Relaxed structures from a DFT study of H on O's site in YOF (R-3m)

They can include metastable forms and reference structures, such as a clean host or a free molecule. Learned potentials proposed many of the starting structures, and made any amorphous part.

A periodic cell (F22HO21Y22, charge +1), relaxed in r2SCAN:
66
Lattice="7.5924 -6.5752 0 -7.5924 -2.1917 6.2998 -1.8981 -7.6711 -6.2998" pbc="T T T"
F -0.114 -8.703 -5.531
Y 3.71 -13.097 -4.61
Y -1.898 -9.961 -4.596
Y 1.889 -9.842 -4.566
O 0.004 -10.974 -4.016
O 3.772 -10.943 -4.027
H -1.902 -7.671 -3.985
O 1.911 -7.658 -4.016
O -3.724 -6.606 -2.367
O -0.064 -6.609 -2.364
O -0.002 -13.151 -2.296
O -5.683 -9.858 -2.299
O 1.904 -9.851 -2.287
O 5.693 -9.871 -2.309
O -1.896 -9.804 -2.342
Y -5.685 -7.67 -1.758
Y -0.006 -4.386 -1.763
Y -3.802 -10.95 -1.734
Y 0.011 -10.957 -1.743
Y 3.808 -10.958 -1.749
Y 1.894 -7.669 -1.739
Y 5.701 -7.67 -1.741
Y -1.895 -7.672 -1.633
F -1.891 -12.063 -0.682
F 1.936 -12.075 -0.729
F -7.571 -8.757 -0.694
F -3.797 -8.754 -0.678
F 0.001 -8.758 -0.679
F 3.842 -8.749 -0.666
F -1.896 -5.481 -0.674
F 1.854 -5.497 -0.716
F -0.005 -2.214 -0.69
F -5.741 -12.019 -0.65
F 0.021 -10.957 0.665
F -3.787 -10.949 0.677
F -5.69 -7.664 0.683
F -1.896 -7.677 0.678
F 1.902 -7.674 0.68
F -3.802 -4.378 0.678
F -0.001 -4.388 0.69
F 3.78 -4.387 0.669
F -1.897 -14.35 0.754
F 5.801 -7.612 0.769
Y -1.897 -12.045 1.726
Y -3.781 -8.772 1.743
Y 0.016 -8.772 1.742
Y 3.801 -8.768 1.731
Y -7.508 -8.711 1.692
Y -5.679 -5.458 1.727
Y -1.913 -5.485 1.749
Y 1.88 -5.497 1.734
O -1.884 -9.866 2.291
O 1.909 -9.852 2.298
O -7.578 -6.56 2.272
O -3.796 -6.579 2.287
O -0.014 -6.58 2.298
O 3.785 -6.566 2.277
O -1.898 -3.304 2.288
O -3.796 -8.771 4.01
O 0.005 -8.766 4.016
O -5.697 -5.474 3.999
O -1.915 -5.469 4.026
Y -3.811 -6.576 4.556
Y -0.004 -6.576 4.559
Y -5.694 -3.283 4.56
F -1.908 -7.671 5.613

A periodic cell (F22HO21Y22, charge -1), relaxed in r2SCAN:
66
Lattice="7.5924 -6.5752 0 -7.5924 -2.1917 6.2998 -1.8981 -7.6711 -6.2998" pbc="T T T"
F -0.029 -8.776 -5.628
Y -1.899 -9.874 -4.561
Y 1.874 -9.858 -4.576
Y 3.874 -13.141 -4.51
O -0.009 -10.979 -4.014
O 3.742 -10.929 -4.03
O 1.895 -7.682 -4.022
H -1.904 -5.924 -3.35
O -0.013 -13.161 -2.3
O -5.696 -9.893 -2.3
O -1.901 -9.861 -2.312
O 1.899 -9.889 -2.29
O 5.694 -9.855 -2.287
O -3.905 -6.62 -2.245
O 0.106 -6.615 -2.241
Y 3.816 -11.005 -1.771
Y -1.899 -7.607 -1.811
Y -0.016 -4.423 -1.768
Y -3.786 -10.957 -1.738
Y -0.006 -10.96 -1.737
Y -5.729 -7.706 -1.725
Y 1.928 -7.707 -1.739
Y 5.7 -7.681 -1.739
F -5.701 -12.061 -0.688
F -1.899 -12.053 -0.696
F 1.869 -12.05 -0.671
F -7.601 -8.794 -0.69
F -3.791 -8.793 -0.689
F -0.01 -8.788 -0.687
F 3.818 -8.787 -0.678
F -1.906 -5.494 -0.677
F 1.939 -5.488 -0.676
F 0.001 -2.222 -0.7
F -1.899 -14.264 0.593
F -3.794 -10.976 0.667
F -0.011 -10.966 0.681
F -5.687 -7.686 0.671
F -1.9 -7.687 0.692
F 1.901 -7.697 0.673
F 5.721 -7.678 0.681
F -3.786 -4.402 0.671
F 0.004 -4.433 0.652
F 3.801 -4.386 0.678
Y -3.802 -8.791 1.716
Y -0.011 -8.794 1.712
Y 3.807 -8.771 1.729
Y -5.673 -5.488 1.718
Y -1.894 -5.503 1.729
Y 1.915 -5.497 1.72
Y -1.899 -12.12 1.757
Y -7.675 -8.76 1.792
O -1.902 -9.895 2.281
O 1.901 -9.873 2.281
O -3.788 -6.593 2.29
O 0.005 -6.596 2.276
O 3.795 -6.593 2.279
O -7.538 -6.548 2.267
O -1.895 -3.31 2.282
O -3.783 -8.785 3.995
O -0.001 -8.786 3.991
O -5.685 -5.497 4.007
O -1.893 -5.49 4.003
Y -0.002 -6.593 4.546
Y -3.795 -6.595 4.569
Y -5.701 -3.311 4.56
F -1.906 -7.686 5.609

A periodic cell (F22HO21Y22, charge -3), relaxed in r2SCAN:
66
Lattice="7.5924 -6.5752 0 -7.5924 -2.1917 6.2998 -1.8981 -7.6711 -6.2998" pbc="T T T"
F -0.012 -8.774 -5.69
Y 1.864 -9.856 -4.574
Y -1.93 -9.777 -4.463
Y -0.069 -6.612 -4.474
Y 3.859 -13.221 -4.444
O 0.003 -10.988 -4.026
O 3.753 -10.921 -4.028
O 1.922 -7.669 -4.031
H -1.908 -6.012 -3.391
O -0.01 -13.167 -2.301
O 1.934 -9.873 -2.288
O 5.698 -9.848 -2.288
O -1.855 -10.023 -2.19
O -3.948 -6.492 -2.164
O 0.137 -6.534 -2.205
Y -1.945 -7.675 -1.919
Y 0.026 -10.956 -1.752
Y 3.817 -10.963 -1.75
Y -3.797 -10.892 -1.794
Y -5.679 -7.724 -1.76
Y 5.695 -7.674 -1.751
Y -0.018 -4.406 -1.753
Y 1.895 -7.697 -1.746
F -5.693 -12.067 -0.701
F -7.601 -8.773 -0.694
F -3.798 -8.789 -0.662
F 0.013 -8.777 -0.676
F 3.819 -8.758 -0.667
F -1.903 -5.496 -0.685
F 1.983 -5.478 -0.667
F -0.007 -2.218 -0.696
F -1.895 -12.153 -0.629
F 1.829 -12.019 -0.628
F -1.912 -14.357 0.623
F 5.726 -7.656 0.595
F 0.015 -4.459 0.632
F -3.796 -10.969 0.655
F -0.034 -10.949 0.688
F -5.664 -7.671 0.659
F -1.895 -7.705 0.699
F 1.896 -7.692 0.667
F -3.796 -4.399 0.665
F 3.805 -4.361 0.669
Y -1.911 -12.135 1.74
Y -3.792 -8.785 1.709
Y -0.003 -8.795 1.7
Y -5.683 -5.482 1.714
Y -1.886 -5.519 1.707
Y 1.893 -5.469 1.714
Y 3.886 -8.727 1.765
O -1.892 -3.386 2.232
O -1.906 -9.9 2.276
O 1.897 -9.87 2.266
O -3.797 -6.59 2.287
O 0.009 -6.605 2.281
O 3.734 -6.553 2.251
O -7.552 -6.541 2.259
O -3.784 -8.78 3.985
O -0.009 -8.783 3.986
O -5.681 -5.503 4.007
O -1.885 -5.493 3.99
O -3.88 -2.243 4.019
Y -3.776 -6.581 4.572
Y 0.004 -6.579 4.559
Y -5.722 -3.319 4.556
F -1.918 -7.676 5.584

A periodic cell (F22HO21Y22, charge -3, atomic moments summing to 1.2 μB), relaxed in r2SCAN:
66
Lattice="7.5924 -6.5752 0 -7.5924 -2.1917 6.2998 -1.8981 -7.6711 -6.2998" pbc="T T T"
F 0.062 -8.814 -5.694
Y 1.853 -9.859 -4.554
Y 3.909 -13.216 -4.496
Y -1.901 -9.732 -4.516
Y -0.132 -6.651 -4.498
O -0.003 -11.009 -4.026
O 3.751 -10.92 -4.021
O 1.941 -7.668 -4.031
H -1.914 -5.998 -3.368
O -0.013 -13.167 -2.295
O -5.735 -9.902 -2.286
O 1.917 -9.895 -2.282
O 5.698 -9.846 -2.284
O -1.899 -9.938 -2.203
O -3.921 -6.551 -2.181
O 0.112 -6.546 -2.176
Y 3.814 -10.991 -1.768
Y -3.785 -10.94 -1.766
Y -0.009 -10.944 -1.764
Y -1.904 -7.659 -1.838
Y 1.89 -7.707 -1.764
Y -0.015 -4.412 -1.757
Y -5.699 -7.702 -1.745
Y 5.696 -7.678 -1.74
F -5.67 -12.077 -0.718
F -1.898 -12.078 -0.689
F -7.599 -8.783 -0.694
F -3.808 -8.794 -0.674
F 0.01 -8.786 -0.668
F 3.785 -8.787 -0.696
F -1.914 -5.484 -0.672
F 1.977 -5.484 -0.672
F 0.001 -2.213 -0.698
F 1.833 -12.028 -0.649
F -1.904 -14.193 0.596
F 5.633 -7.714 0.609
F 0.01 -4.461 0.632
F -3.788 -10.973 0.656
F -0.029 -10.956 0.687
F -5.661 -7.664 0.655
F -1.893 -7.696 0.702
F 1.896 -7.7 0.667
F -3.799 -4.402 0.669
F 3.805 -4.371 0.66
Y -3.8 -8.783 1.712
Y -0.004 -8.795 1.707
Y 3.848 -8.748 1.749
Y -5.688 -5.501 1.716
Y -1.877 -5.495 1.714
Y 1.906 -5.479 1.714
Y -1.909 -12.133 1.75
O -1.903 -9.891 2.282
O 1.896 -9.879 2.275
O -3.786 -6.583 2.291
O 0.01 -6.605 2.281
O 3.749 -6.578 2.271
O -7.549 -6.54 2.274
O -1.905 -3.351 2.265
O -3.778 -8.778 3.995
O -0.002 -8.786 3.98
O -5.678 -5.498 4.012
O -1.878 -5.503 3.995
Y -3.779 -6.589 4.575
Y 0.01 -6.588 4.563
Y -5.709 -3.313 4.56
F -1.901 -7.683 5.593

A periodic cell (F22HO21Y22, charge -2, atomic moments summing to 0.6 μB), relaxed in r2SCAN:
66
Lattice="7.5924 -6.5752 0 -7.5924 -2.1917 6.2998 -1.8981 -7.6711 -6.2998" pbc="T T T"
F -0.01 -8.778 -5.675
Y 1.865 -9.857 -4.566
Y 3.853 -13.173 -4.483
Y -1.9 -9.823 -4.513
Y -0.064 -6.6 -4.485
O 0.002 -10.994 -4.02
O 3.75 -10.923 -4.027
O 1.92 -7.674 -4.028
H -1.903 -6.018 -3.381
O -0.013 -13.164 -2.298
O -5.721 -9.897 -2.297
O 1.915 -9.884 -2.286
O 5.695 -9.851 -2.288
O -1.896 -9.96 -2.245
O -3.937 -6.551 -2.206
O 0.132 -6.548 -2.209
Y -1.905 -7.643 -1.867
Y 3.812 -10.987 -1.761
Y -3.791 -10.949 -1.754
Y -0.013 -4.405 -1.752
Y 0 -10.952 -1.746
Y -5.714 -7.703 -1.732
Y 1.909 -7.7 -1.747
Y 5.697 -7.679 -1.744
F -5.694 -12.066 -0.695
F -1.901 -12.105 -0.662
F -7.599 -8.785 -0.694
F -3.798 -8.793 -0.689
F 0.001 -8.783 -0.684
F 3.81 -8.775 -0.677
F -1.907 -5.492 -0.684
F 1.966 -5.477 -0.665
F 0.001 -2.21 -0.699
F 1.844 -12.033 -0.648
F -1.902 -14.306 0.611
F 5.709 -7.675 0.628
F 0.008 -4.438 0.647
F -3.795 -10.972 0.661
F -0.025 -10.958 0.685
F -5.673 -7.677 0.665
F -1.897 -7.694 0.696
F 1.898 -7.694 0.668
F -3.793 -4.399 0.668
F 3.803 -4.376 0.675
Y -1.905 -12.129 1.749
Y -3.793 -8.784 1.708
Y -0.011 -8.791 1.704
Y 3.83 -8.758 1.738
Y -5.683 -5.491 1.717
Y -1.887 -5.502 1.712
Y 1.906 -5.484 1.718
O -1.903 -9.895 2.278
O 1.899 -9.871 2.271
O -3.789 -6.586 2.287
O 0.006 -6.598 2.278
O 3.769 -6.587 2.275
O -7.55 -6.543 2.27
O -1.906 -3.333 2.268
O -3.781 -8.779 3.99
O -0.004 -8.784 3.986
O -5.68 -5.492 4.007
O -1.889 -5.496 3.995
Y -3.786 -6.59 4.57
Y 0.002 -6.588 4.554
Y -5.705 -3.308 4.556
F -1.909 -7.68 5.597

A periodic cell (F22HO21Y22, atomic moments summing to 0.6 μB), relaxed in r2SCAN:
66
Lattice="7.5924 -6.5752 0 -7.5924 -2.1917 6.2998 -1.8981 -7.6711 -6.2998" pbc="T T T"
F -0.084 -8.714 -5.655
Y 3.717 -13.1 -4.59
Y -1.848 -9.886 -4.532
Y 1.854 -9.822 -4.541
O 0.011 -11.013 -4.032
O 3.771 -10.941 -4.029
H -1.936 -7.647 -4.042
O -3.738 -6.602 -2.357
O 0 -13.147 -2.301
O -5.7 -9.858 -2.297
O -1.966 -9.902 -2.267
O 1.945 -9.872 -2.264
O 5.683 -9.86 -2.304
O -0.022 -6.502 -2.29
Y 0.004 -10.926 -1.763
Y 1.865 -7.675 -1.763
Y -3.826 -10.966 -1.726
Y 3.819 -10.974 -1.743
Y -5.686 -7.668 -1.743
Y -1.842 -7.707 -1.714
Y 5.692 -7.667 -1.734
Y -0.005 -4.355 -1.743
F -1.895 -12.11 -0.654
F 1.925 -12.081 -0.715
F -5.735 -12.038 -0.653
F 0.006 -8.762 -0.665
F -7.58 -8.741 -0.694
F -3.806 -8.743 -0.678
F 3.848 -8.736 -0.653
F -1.9 -5.477 -0.668
F 1.888 -5.478 -0.695
F -0.015 -2.2 -0.689
F -3.787 -10.951 0.673
F 0.013 -10.955 0.657
F -5.704 -7.673 0.692
F -1.878 -7.679 0.665
F 1.896 -7.678 0.67
F -3.808 -4.379 0.672
F 0.005 -4.373 0.698
F 3.791 -4.388 0.672
F -1.906 -14.374 0.754
F 5.802 -7.601 0.751
Y -1.9 -12.056 1.725
Y -3.768 -8.758 1.724
Y 0.01 -8.773 1.74
Y 3.807 -8.77 1.727
Y -5.696 -5.477 1.718
Y -1.902 -5.471 1.733
Y 1.883 -5.504 1.724
Y -7.547 -8.793 1.757
O -1.882 -9.868 2.292
O 1.904 -9.856 2.283
O -5.642 -9.829 2.267
O -7.591 -6.562 2.274
O -3.793 -6.571 2.279
O -0.012 -6.581 2.297
O 3.785 -6.575 2.28
O -1.902 -3.293 2.28
O -3.795 -8.767 4.003
O 0.002 -8.764 4.013
O -5.69 -5.47 3.993
O -1.91 -5.478 4.015
Y -3.809 -6.579 4.554
Y 0.005 -6.57 4.565
Y -5.699 -3.281 4.555
F -1.911 -7.662 5.605

A periodic cell (F22HO21Y22, charge -3), relaxed in r2SCAN:
66
Lattice="7.5924 -6.5752 0 -7.5924 -2.1917 6.2998 -1.8981 -7.6711 -6.2998" pbc="T T T"
F -0.103 -8.726 -5.675
Y -1.915 -9.815 -4.451
Y 1.836 -9.83 -4.546
Y -0.063 -6.59 -4.457
Y 3.834 -13.173 -4.436
O 0.004 -11.002 -4.026
O 3.725 -10.915 -4.042
H -1.89 -7.687 -3.938
O -0.025 -13.155 -2.304
O 1.95 -9.88 -2.266
O 5.682 -9.781 -2.285
O -1.894 -10.045 -2.18
O -3.959 -6.5 -2.165
O 0.137 -6.504 -2.191
Y -1.921 -7.669 -1.896
Y 3.852 -10.973 -1.764
Y -3.825 -10.905 -1.764
Y 1.873 -7.697 -1.758
Y -0.062 -4.388 -1.77
Y 0.024 -10.936 -1.75
Y -5.701 -7.708 -1.749
Y 5.68 -7.638 -1.743
F -5.741 -12.04 -0.665
F -7.597 -8.758 -0.7
F -3.828 -8.785 -0.659
F 0.003 -8.771 -0.669
F -1.898 -5.46 -0.655
F 1.953 -5.449 -0.652
F -0.016 -2.207 -0.714
F -1.893 -12.177 -0.6
F 1.811 -12.035 -0.629
F 3.837 -8.718 -0.634
F -1.922 -14.416 0.634
F 5.794 -7.593 0.623
F -3.794 -10.969 0.656
F -0.039 -10.932 0.694
F -5.689 -7.663 0.684
F -1.905 -7.676 0.656
F 1.877 -7.676 0.666
F -3.816 -4.383 0.66
F -0.001 -4.389 0.679
F 3.802 -4.364 0.68
Y -3.794 -8.767 1.707
Y -0.016 -8.778 1.702
Y -5.692 -5.467 1.712
Y -1.903 -5.496 1.715
Y 1.882 -5.472 1.714
Y -1.924 -12.133 1.75
Y 3.853 -8.723 1.756
O -1.923 -3.353 2.244
O -1.912 -9.864 2.276
O -5.651 -9.841 2.256
O 1.888 -9.848 2.269
O -3.799 -6.571 2.285
O -0.019 -6.587 2.28
O 3.727 -6.557 2.263
O -7.555 -6.53 2.25
O -3.807 -8.754 3.991
O -0.012 -8.762 3.99
O -5.693 -5.48 3.997
O -1.908 -5.467 4.003
O -3.872 -2.234 4.015
Y -3.806 -6.572 4.578
Y -0.008 -6.564 4.562
Y -5.737 -3.3 4.559
F -1.935 -7.646 5.566

A periodic cell (F44HO43Y44, charge +1), relaxed in r2SCAN:
132
Lattice="-1.8981 -1.0959 12.5995 -11.3886 2.1917 -6.2998 3.7962 -10.9587 -6.2998" pbc="T T T"
H -7.592 -8.765 -10.281
O -5.758 -7.705 -8.656
O -7.594 -4.39 -8.596
Y -3.799 -8.769 -8.041
Y -5.699 -5.473 -8.039
Y -7.592 -8.765 -7.929
F -1.908 -9.856 -6.988
F -7.591 -6.58 -6.976
F -3.835 -6.595 -7.016
F -9.49 -3.297 -6.986
F -7.594 -8.767 -5.609
F -3.806 -8.767 -5.617
F -0.007 -8.763 -5.614
F -9.482 -5.483 -5.613
F -5.697 -5.478 -5.616
F -1.92 -5.479 -5.629
F -7.59 -2.193 -5.611
F -9.595 1.153 -5.53
Y -1.923 -9.859 -4.566
Y 1.815 -9.811 -4.598
Y -3.802 -6.57 -4.567
Y -0.016 -6.554 -4.574
Y -9.477 -3.31 -4.558
Y -5.691 -3.283 -4.557
Y -7.586 -0.006 -4.559
Y -5.692 -9.866 -4.547
Y -7.588 -6.565 -4.546
O -5.697 -7.671 -4.006
O -1.902 -7.667 -4.015
O 1.884 -7.656 -4.025
O -7.582 -4.381 -3.993
O -3.799 -4.38 -4.007
O -9.491 -1.117 -4.009
O -5.701 -1.09 -4.002
O 1.963 -9.894 -2.359
O -11.388 0.074 -2.355
O -5.695 -9.862 -2.281
O -1.896 -9.861 -2.289
O -7.591 -6.571 -2.279
O -3.792 -6.571 -2.293
O 0.004 -6.577 -2.298
O -9.489 -3.297 -2.273
O -5.681 -3.276 -2.271
O -1.897 -3.285 -2.29
O -7.604 0.007 -2.292
O -3.798 0.003 -2.288
Y -9.49 -7.671 -1.736
Y -5.686 -7.665 -1.739
Y -1.896 -7.669 -1.74
Y 1.902 -7.667 -1.745
Y -7.583 -4.379 -1.718
Y -3.789 -4.383 -1.731
Y -0.001 -4.389 -1.746
Y -9.487 -1.096 -1.734
Y -5.694 -1.088 -1.726
Y -1.899 -1.094 -1.738
F -7.583 -8.762 -0.68
F -3.794 -8.761 -0.682
F 0.043 -8.785 -0.715
F -5.69 -5.48 -0.678
F -1.893 -5.479 -0.682
F -7.6 -2.178 -0.683
F 0 -2.206 -0.682
F -9.498 1.098 -0.675
F -9.49 -5.527 -0.648
F -3.75 -2.16 -0.649
F 0.006 -10.957 0.683
F -5.692 -7.667 0.692
F -1.877 -7.681 0.676
F -7.592 -4.372 0.691
F -3.798 -4.375 0.69
F 0.005 -4.389 0.69
F -9.497 -1.091 0.689
F -5.698 -1.094 0.688
F -9.491 -7.787 0.766
F -1.793 -1.035 0.769
Y -3.776 -8.768 1.731
Y 0.009 -8.77 1.736
Y -7.51 -8.717 1.705
Y -9.491 -5.464 1.736
Y -5.683 -5.456 1.736
Y -1.901 -5.498 1.734
Y 0.002 -2.289 1.706
Y -11.392 -2.184 1.734
Y -7.599 -2.186 1.742
Y -3.802 -2.189 1.739
O -5.683 -9.855 2.281
O -1.892 -9.862 2.289
O 1.905 -9.866 2.3
O -7.58 -6.563 2.283
O -3.795 -6.577 2.287
O 0.004 -6.578 2.294
O -9.494 -3.288 2.296
O -5.693 -3.272 2.301
O -1.897 -3.302 2.284
O -11.395 0.006 2.3
O -7.598 0.001 2.3
O -3.809 0.013 2.283
O -3.803 -8.766 4.006
O 0.003 -8.767 4.01
O -5.698 -5.475 4.009
O -1.898 -5.476 4.01
O -11.391 -2.19 4.008
O -7.607 -2.184 4.026
O -3.787 -2.183 4.005
Y -1.905 -9.857 4.555
Y -3.799 -6.572 4.563
Y -0.003 -6.577 4.567
Y -9.497 -3.287 4.572
Y -5.699 -3.282 4.574
Y -1.903 -3.285 4.56
Y -11.393 0.002 4.562
Y -7.591 0.006 4.577
Y -3.796 -0.001 4.56
F -0.013 -10.951 5.617
F -1.902 -7.671 5.614
F -7.596 -4.39 5.611
F -3.795 -4.372 5.608
F -0.003 -4.337 5.587
F -5.683 -1.091 5.611
F -1.893 -1.088 5.621
F -9.541 -1.072 5.652
F 0.001 -6.55 6.973
F -5.699 -3.281 6.988
F -1.9 -3.278 6.981
F -7.592 -0.005 6.985
Y -3.804 -4.378 8.033
Y -5.695 -1.095 8.036
Y -1.908 -1.099 8.049
O -1.906 -5.473 8.582
O -3.799 -2.188 8.599
O -1.901 -1.095 10.323

A periodic cell (F44HO43Y44, charge -1), relaxed in r2SCAN:
132
Lattice="-1.8981 -1.0959 12.5995 -11.3886 2.1917 -6.2998 3.7962 -10.9587 -6.2998" pbc="T T T"
H -7.597 -7.028 -9.666
O -7.592 -4.36 -8.58
O -5.591 -7.701 -8.537
Y -7.594 -8.681 -8.09
Y -5.715 -5.508 -8.066
Y -3.774 -8.785 -8.033
F -1.887 -9.882 -6.988
F -7.595 -6.567 -6.964
F -3.767 -6.563 -6.963
F -9.489 -3.293 -6.992
F -7.592 -8.767 -5.598
F -3.792 -8.773 -5.615
F -0.02 -8.759 -5.629
F -9.498 -5.482 -5.617
F -5.697 -5.482 -5.616
F -1.897 -5.466 -5.607
F -7.595 -2.193 -5.619
F -9.517 1.101 -5.616
Y -5.698 -9.866 -4.58
Y -1.885 -9.87 -4.568
Y -7.594 -6.581 -4.569
Y -3.803 -6.578 -4.57
Y -0.018 -6.572 -4.57
Y -9.495 -3.292 -4.574
Y -5.7 -3.29 -4.574
Y -7.607 0.015 -4.567
Y 1.967 -9.834 -4.506
O -5.694 -7.674 -4.008
O -1.911 -7.673 -4.008
O 1.84 -7.626 -4.028
O -7.596 -4.385 -4.013
O -3.801 -4.384 -4.011
O -9.494 -1.104 -4.017
O -5.699 -1.098 -4.017
O -5.696 -9.867 -2.299
O -1.913 -9.868 -2.295
O -7.596 -6.576 -2.296
O -3.802 -6.576 -2.291
O -0.01 -6.578 -2.285
O -9.495 -3.284 -2.298
O -5.697 -3.289 -2.296
O -1.903 -3.29 -2.293
O -11.39 0.023 -2.31
O -7.587 -0.016 -2.297
O -3.798 -0.008 -2.298
O 1.791 -9.893 -2.239
Y 1.916 -7.699 -1.765
Y -9.494 -7.677 -1.745
Y -5.7 -7.678 -1.727
Y -1.899 -7.675 -1.734
Y -7.602 -4.382 -1.734
Y -3.798 -4.387 -1.74
Y 0.002 -4.392 -1.737
Y -9.501 -1.077 -1.745
Y -5.695 -1.104 -1.742
Y -1.894 -1.093 -1.73
F -7.583 -8.771 -0.694
F -3.797 -8.774 -0.691
F -0.037 -8.757 -0.665
F -9.493 -5.472 -0.694
F -5.693 -5.471 -0.697
F -1.911 -5.482 -0.691
F -7.596 -2.192 -0.694
F -3.791 -2.191 -0.688
F -0.002 -2.205 -0.7
F -9.491 1.076 -0.679
F -9.493 -7.68 0.597
F -0.013 -10.968 0.686
F -5.676 -7.661 0.669
F -1.915 -7.665 0.692
F -7.59 -4.377 0.67
F -3.788 -4.38 0.676
F -0.005 -4.421 0.662
F -9.492 -1.111 0.687
F -5.698 -1.106 0.675
F -1.878 -1.092 0.681
Y -3.815 -8.769 1.736
Y -0.009 -8.768 1.726
Y -5.679 -5.472 1.727
Y -1.898 -5.48 1.737
Y -11.384 -2.205 1.734
Y -7.598 -2.206 1.729
Y -3.787 -2.176 1.735
Y -0.003 -2.198 1.741
Y -7.665 -8.738 1.794
Y -9.492 -5.538 1.762
O -5.694 -9.866 2.284
O -1.903 -9.867 2.288
O 1.89 -9.865 2.279
O -3.791 -6.573 2.296
O -0.004 -6.579 2.292
O -7.537 -6.531 2.272
O -9.492 -3.306 2.286
O -5.692 -3.282 2.287
O -1.9 -3.293 2.287
O -11.389 -0.007 2.288
O -7.596 -0.009 2.282
O -3.802 -0.005 2.283
O -3.785 -8.767 4.01
O -0.002 -8.767 4.004
O -5.69 -5.481 4.014
O -1.895 -5.473 4.011
O -11.387 -2.192 4.007
O -7.598 -2.196 4.004
O -3.805 -2.209 4.009
Y -1.89 -9.867 4.57
Y -3.799 -6.573 4.567
Y 0.001 -6.573 4.568
Y -9.494 -3.292 4.561
Y -5.7 -3.303 4.56
Y -1.891 -3.268 4.559
Y -11.394 0.004 4.569
Y -7.601 -0.004 4.555
Y -3.822 -0.021 4.567
F -0.011 -10.965 5.604
F -1.901 -7.664 5.609
F -7.591 -4.386 5.617
F -3.795 -4.382 5.62
F 0.001 -4.368 5.605
F -9.498 -1.09 5.616
F -5.716 -1.112 5.619
F -1.9 -1.112 5.622
F -0.005 -6.562 6.971
F -5.695 -3.293 6.988
F -1.899 -3.297 6.988
F -7.595 -0.001 6.98
Y -3.796 -4.381 8.036
Y -5.699 -1.097 8.034
Y -1.893 -1.1 8.017
O -1.901 -5.475 8.594
O -3.796 -2.192 8.588
O -1.898 -1.098 10.299

A periodic cell (F44HO43Y44, charge -3), relaxed in r2SCAN:
132
Lattice="-1.8981 -1.0959 12.5995 -11.3886 2.1917 -6.2998 3.7962 -10.9587 -6.2998" pbc="T T T"
H -7.585 -7.12 -9.664
O -7.588 -4.363 -8.576
O -5.563 -7.62 -8.488
Y -7.619 -8.763 -8.184
Y -5.709 -5.502 -8.053
Y -3.813 -8.798 -8.043
F -1.885 -9.879 -6.979
F -7.589 -6.556 -6.953
F -9.479 -3.284 -6.984
F -3.733 -6.546 -6.928
F -9.49 1.097 -5.692
F -7.591 -8.776 -5.575
F -3.791 -8.765 -5.606
F -0.031 -8.745 -5.627
F -9.505 -5.485 -5.608
F -5.685 -5.48 -5.605
F -1.874 -5.469 -5.585
F -7.586 -2.198 -5.625
Y -5.7 -9.872 -4.587
Y -1.896 -9.865 -4.566
Y -7.598 -6.59 -4.587
Y -3.796 -6.578 -4.564
Y 0.001 -6.587 -4.553
Y -9.503 -3.289 -4.567
Y -5.702 -3.286 -4.572
Y -7.65 0.026 -4.544
Y 1.962 -9.92 -4.449
O -5.694 -7.676 -4.009
O -1.909 -7.671 -3.994
O 1.854 -7.637 -4.007
O -7.59 -4.392 -4.02
O -3.795 -4.385 -4.007
O -9.485 -1.148 -4.029
O -5.697 -1.103 -4.021
O -5.694 -9.871 -2.301
O -1.914 -9.87 -2.287
O -7.602 -6.581 -2.304
O -3.809 -6.579 -2.285
O -0.021 -6.57 -2.272
O -9.493 -3.309 -2.289
O -5.697 -3.3 -2.299
O -1.901 -3.294 -2.295
O -7.535 -0.027 -2.283
O -3.796 -0.011 -2.3
O 1.761 -9.786 -2.16
O -11.368 -0.141 -2.192
Y -9.479 -1.063 -1.761
Y -9.498 -7.684 -1.732
Y -5.708 -7.682 -1.725
Y -1.899 -7.684 -1.725
Y 1.909 -7.678 -1.742
Y -7.607 -4.391 -1.742
Y -3.798 -4.39 -1.73
Y 0.003 -4.385 -1.716
Y -5.686 -1.109 -1.737
Y -1.891 -1.096 -1.733
F -7.578 -8.765 -0.712
F -3.8 -8.781 -0.693
F -9.49 -5.499 -0.68
F -5.708 -5.478 -0.705
F -1.921 -5.486 -0.692
F -7.582 -2.211 -0.69
F -3.794 -2.204 -0.692
F 0.001 -2.21 -0.712
F -0.079 -8.735 -0.628
F -9.466 1.073 -0.649
F -9.494 -7.724 0.605
F -1.886 -1.088 0.599
F -0.018 -10.964 0.691
F -5.662 -7.658 0.66
F -1.938 -7.665 0.702
F -7.595 -4.386 0.661
F -3.807 -4.393 0.664
F -0.004 -4.445 0.656
F -9.482 -1.12 0.692
F -5.699 -1.108 0.672
Y -3.813 -8.765 1.748
Y -0.013 -8.771 1.733
Y -5.687 -5.476 1.73
Y -1.901 -5.485 1.746
Y -11.377 -2.217 1.721
Y -7.586 -2.214 1.721
Y -7.658 -8.798 1.835
Y -9.492 -5.568 1.766
Y -3.722 -2.151 1.775
Y -0.02 -2.113 1.837
O -5.668 -9.851 2.282
O -1.903 -9.871 2.297
O 1.885 -9.869 2.284
O -3.805 -6.577 2.308
O -0.005 -6.589 2.299
O -7.546 -6.534 2.274
O -1.905 -3.358 2.26
O -9.487 -3.318 2.281
O -5.695 -3.289 2.279
O -11.386 -0.017 2.283
O -7.598 -0.014 2.282
O -3.849 0.026 2.269
O -3.786 -8.769 4.022
O -0.004 -8.77 4.012
O -5.685 -5.486 4.016
O -1.895 -5.485 4.022
O -11.378 -2.201 4.006
O -7.6 -2.199 3.996
O -3.877 -2.23 4.035
Y -1.904 -3.221 4.526
Y -3.769 -0.043 4.543
Y -1.896 -9.87 4.585
Y -3.793 -6.572 4.574
Y -0.007 -6.566 4.577
Y -9.488 -3.295 4.557
Y -5.71 -3.31 4.554
Y -11.39 -0.009 4.569
Y -7.591 -0.009 4.557
F -0.017 -10.96 5.585
F -1.898 -7.668 5.621
F -7.592 -4.383 5.628
F -3.805 -4.395 5.635
F -9.479 -1.105 5.608
F -5.726 -1.11 5.629
F 0.006 -4.446 5.658
F -1.916 -1.113 5.665
F 0 -6.604 6.992
F -5.694 -3.296 6.992
F -1.899 -3.304 6.995
F -7.597 0.001 6.982
Y -3.785 -4.388 8.032
Y -5.707 -1.098 8.028
Y -1.89 -1.103 8.012
O -1.889 -5.477 8.602
O -3.796 -2.195 8.582
O -1.893 -1.104 10.296
